Relaxed structures: BaTe

Films of BaTe with (110) faces were cut to different thicknesses. Each has the bulk's composition, and bare surfaces. The in-plane lattice was held at the bulk's, and all atoms relaxed.

The (110) surface of BaTe (Fm-3m), 7.4 Å film, relaxed in PBEsol (Quantum ESPRESSO):
6
Lattice="4.9129 0 0 0 6.9479 0 0 0 17.9096" pbc="T T F"
Te 2.456 0 6.511
Ba 2.456 3.474 6.632
Ba 0 0 8.955
Te 0 3.474 8.955
Ba 2.456 3.474 11.278
Te 2.456 0 11.398

The (110) surface of BaTe (Fm-3m), 12.3 Å film, relaxed in PBEsol (Quantum ESPRESSO):
10
Lattice="4.9129 0 0 0 6.9479 0 0 0 22.8192" pbc="T T F"
Te 2.456 0 6.509
Ba 2.456 3.474 6.652
Ba 0 0 8.877
Te 0 3.474 8.931
Te 2.456 0 11.41
Ba 2.456 3.474 11.41
Ba 0 0 13.942
Te 0 3.474 13.889
Ba 2.456 3.474 16.167
Te 2.456 0 16.31
